Relaxed structures: Na2CdPbO4

In Na2CdPbO4, one Pb atom in 4 was replaced by Al or Bi. All runs used one cell of 32 atoms, in which the atoms and the lattice relaxed.

Na2CdPbO4 (P2/m), relaxed in r2SCAN+rVV10:
{"group": "P2/m", "cell": {"a": 5.739, "b": 3.323, "c": 5.751, "beta": 109.2}, "sites": [["Cd", "1g", 0.5, 0, 0.5], ["Na", "1a", 0, 0, 0], ["Na", "1f", 0, 0.5, 0.5], ["O", "2m", 0.2719, 0, 0.7691], ["O", "2n", 0.2808, 0.5, 0.2376], ["Pb", "1e", 0.5, 0.5, 0]]}

Na2CdPbO4 (P2/m), relaxed in HSE06:
{"group": "P2/m", "cell": {"a": 5.769, "b": 3.328, "c": 5.806, "beta": 109.21}, "sites": [["Cd", "1g", 0.5, 0, 0.5], ["Na", "1a", 0, 0, 0], ["Na", "1e", 0.5, 0.5, 0], ["O", "2m", 0.2279, 0, 0.7231], ["O", "2n", 0.236, 0.5, 0.2868], ["Pb", "1f", 0, 0.5, 0.5]]}

Na2CdPbO4 (P2/m), relaxed in HISS:
{"group": "P2/m", "cell": {"a": 5.737, "b": 3.308, "c": 5.77, "beta": 109.22}, "sites": [["Cd", "1g", 0.5, 0, 0.5], ["Na", "1a", 0, 0, 0], ["Na", "1e", 0.5, 0.5, 0], ["O", "2m", 0.2264, 0, 0.7208], ["O", "2n", 0.2354, 0.5, 0.2888], ["Pb", "1f", 0, 0.5, 0.5]]}

Al substituting for Pb in Na2CdPbO4 (P2/m), 1 in 4, spin-polarized, relaxed in r2SCAN:
{"group": "C2/m", "cell": {"a": 11.427, "b": 13.006, "c": 6.653, "beta": 125.07}, "sites": [["Al", "2d", 0, 0.5, 0.5], ["Cd", "8j", 0.2461, 0.377, 0.4995], ["Na", "2a", 0, 0, 0], ["Na", "2b", 0, 0.5, 0], ["Na", "4g", 0, 0.2531, 0], ["Na", "8j", 0.2477, 0.3774, 0.9954], ["O", "4i", 0.2057, 0.5, 0.6953], ["O", "4i", 0.2276, 0, 0.72], ["O", "8j", 0.0003, 0.3877, 0.291], ["O", "8j", 0.003, 0.1268, 0.2718], ["O", "8j", 0.2318, 0.2482, 0.7211], ["Pb", "2c", 0, 0, 0.5], ["Pb", "4h", 0, 0.2555, 0.5]]}

Al substituting for Pb in Na2CdPbO4 (P2/m), 1 in 4, spin-polarized, relaxed in PBEsol:
{"group": "C2/m", "cell": {"a": 11.428, "b": 12.986, "c": 6.653, "beta": 124.82}, "sites": [["Al", "2d", 0, 0.5, 0.5], ["Cd", "8j", 0.2461, 0.3773, 0.5003], ["Na", "2a", 0, 0, 0], ["Na", "2b", 0, 0.5, 0], ["Na", "4g", 0, 0.2539, 0], ["Na", "8j", 0.2477, 0.3774, 0.9948], ["O", "4i", 0.2061, 0.5, 0.695], ["O", "4i", 0.2281, 0, 0.7191], ["O", "8j", 0, 0.3875, 0.7102], ["O", "8j", 0.003, 0.1268, 0.2717], ["O", "8j", 0.2321, 0.2477, 0.7194], ["Pb", "2c", 0, 0, 0.5], ["Pb", "4h", 0, 0.2556, 0.5]]}

Al substituting for Pb in Na2CdPbO4 (P2/m), 1 in 4, spin-polarized, relaxed in r2SCAN+rVV10:
{"group": "C2/m", "cell": {"a": 11.387, "b": 12.959, "c": 6.617, "beta": 125.16}, "sites": [["Al", "2d", 0, 0.5, 0.5], ["Cd", "8j", 0.2463, 0.377, 0.4999], ["Na", "2a", 0, 0, 0], ["Na", "2b", 0, 0.5, 0], ["Na", "4g", 0, 0.2539, 0], ["Na", "8j", 0.2479, 0.3773, 0.9954], ["O", "4i", 0.2067, 0.5, 0.6969], ["O", "4i", 0.2284, 0, 0.7215], ["O", "8j", 0.0001, 0.3876, 0.7103], ["O", "8j", 0.0026, 0.1269, 0.2704], ["O", "8j", 0.2328, 0.248, 0.7228], ["Pb", "2c", 0, 0, 0.5], ["Pb", "4h", 0, 0.2555, 0.5]]}

Al substituting for Pb in Na2CdPbO4 (P2/m), 1 in 4, spin-polarized, relaxed in HSE06:
{"group": "C2/m", "cell": {"a": 11.419, "b": 13.006, "c": 6.675, "beta": 124.97}, "sites": [["Al", "2d", 0, 0.5, 0.5], ["Cd", "8j", 0.246, 0.3766, 0.4979], ["Na", "2a", 0, 0, 0], ["Na", "2b", 0, 0.5, 0], ["Na", "4g", 0, 0.2508, 0], ["Na", "8j", 0.2475, 0.377, 0.997], ["O", "4i", 0.2045, 0.5, 0.6949], ["O", "4i", 0.2252, 0, 0.7163], ["O", "8j", 0.0015, 0.3875, 0.2945], ["O", "8j", 0.0038, 0.1267, 0.2757], ["O", "8j", 0.2287, 0.249, 0.7177], ["Pb", "2c", 0, 0, 0.5], ["Pb", "4h", 0, 0.2555, 0.5]]}

Al substituting for Pb in Na2CdPbO4 (P2/m), 1 in 4, spin-polarized, relaxed in HISS:
{"group": "C2/m", "cell": {"a": 11.355, "b": 12.938, "c": 6.642, "beta": 125.04}, "sites": [["Al", "2d", 0, 0.5, 0.5], ["Cd", "8j", 0.2459, 0.3763, 0.497], ["Na", "2a", 0, 0, 0], ["Na", "2b", 0, 0.5, 0], ["Na", "4g", 0, 0.2503, 0], ["Na", "8j", 0.2475, 0.3768, 0.9977], ["O", "4i", 0.2054, 0.5, 0.6957], ["O", "4i", 0.2239, 0, 0.7143], ["O", "8j", 0.0022, 0.3872, 0.2964], ["O", "8j", 0.0044, 0.1268, 0.2784], ["O", "8j", 0.2272, 0.2493, 0.7161], ["Pb", "2c", 0, 0, 0.5], ["Pb", "4h", 0, 0.2556, 0.5]]}

Bi substituting for Pb in Na2CdPbO4 (P2/m), 1 in 4, spin-polarized, relaxed in r2SCAN:
{"group": "C2/m", "cell": {"a": 11.57, "b": 13.406, "c": 6.702, "beta": 125.35}, "sites": [["Bi", "2a", 0, 0, 0], ["Cd", "8j", 0.249, 0.3747, 0.4983], ["Na", "2c", 0, 0, 0.5], ["Na", "2d", 0, 0.5, 0.5], ["Na", "4h", 0, 0.2507, 0.5], ["Na", "8j", 0.2492, 0.3746, 0.9995], ["O", "4i", 0.2273, 0.5, 0.2371], ["O", "4i", 0.2331, 0, 0.2439], ["O", "8j", 0.0016, 0.3751, 0.2292], ["O", "8j", 0.0018, 0.1261, 0.2316], ["O", "8j", 0.2268, 0.2497, 0.2369], ["Pb", "2b", 0, 0.5, 0], ["Pb", "4g", 0, 0.2512, 0]]}

Bi substituting for Pb in Na2CdPbO4 (P2/m), 1 in 4, spin-polarized, relaxed in PBEsol (doubtful):
{"group": "C2/m", "cell": {"a": 11.578, "b": 13.381, "c": 6.714, "beta": 125.15}, "sites": [["Bi", "2d", 0, 0.5, 0.5], ["Cd", "8j", 0.2488, 0.1253, 0.4993], ["Na", "2a", 0, 0, 0], ["Na", "2b", 0, 0.5, 0], ["Na", "4g", 0, 0.2493, 0], ["Na", "8j", 0.2491, 0.1254, 0.9984], ["O", "4i", 0.228, 0, 0.7153], ["O", "4i", 0.2304, 0.5, 0.719], ["O", "8j", 0.0017, 0.3759, 0.2738], ["O", "8j", 0.0018, 0.125, 0.2732], ["O", "8j", 0.2276, 0.2505, 0.7155], ["Pb", "2c", 0, 0, 0.5], ["Pb", "4h", 0, 0.2487, 0.5]]}

Bi substituting for Pb in Na2CdPbO4 (P2/m), 1 in 4, spin-polarized, relaxed in r2SCAN+rVV10:
{"group": "C2/m", "cell": {"a": 11.502, "b": 13.351, "c": 6.667, "beta": 125.25}, "sites": [["Bi", "2a", 0, 0, 0], ["Cd", "8j", 0.2492, 0.3746, 0.4984], ["Na", "2c", 0, 0, 0.5], ["Na", "2d", 0, 0.5, 0.5], ["Na", "4h", 0, 0.2508, 0.5], ["Na", "8j", 0.2492, 0.3745, 0.9997], ["O", "4i", 0.2283, 0.5, 0.2378], ["O", "4i", 0.2342, 0, 0.2442], ["O", "8j", 0.0013, 0.3752, 0.2299], ["O", "8j", 0.0014, 0.1263, 0.2326], ["O", "8j", 0.2278, 0.2496, 0.2373], ["Pb", "2b", 0, 0.5, 0], ["Pb", "4g", 0, 0.2511, 0]]}

Bi substituting for Pb in Na2CdPbO4 (P2/m), 1 in 4, spin-polarized, relaxed in HISS:
{"group": "C2/m", "cell": {"a": 11.501, "b": 13.301, "c": 6.682, "beta": 125.18}, "sites": [["Bi", "2d", 0, 0.5, 0.5], ["Cd", "8j", 0.2493, 0.1255, 0.5005], ["Na", "2a", 0, 0, 0], ["Na", "2b", 0, 0.5, 0], ["Na", "4g", 0, 0.2491, 0], ["Na", "8j", 0.2492, 0.1257, 0.9986], ["O", "4i", 0.2232, 0, 0.7108], ["O", "4i", 0.2317, 0.5, 0.7185], ["O", "8j", 0.0027, 0.1247, 0.2807], ["O", "8j", 0.0031, 0.372, 0.2763], ["O", "8j", 0.2226, 0.2503, 0.7102], ["Pb", "2c", 0, 0, 0.5], ["Pb", "4h", 0, 0.2489, 0.5]]}
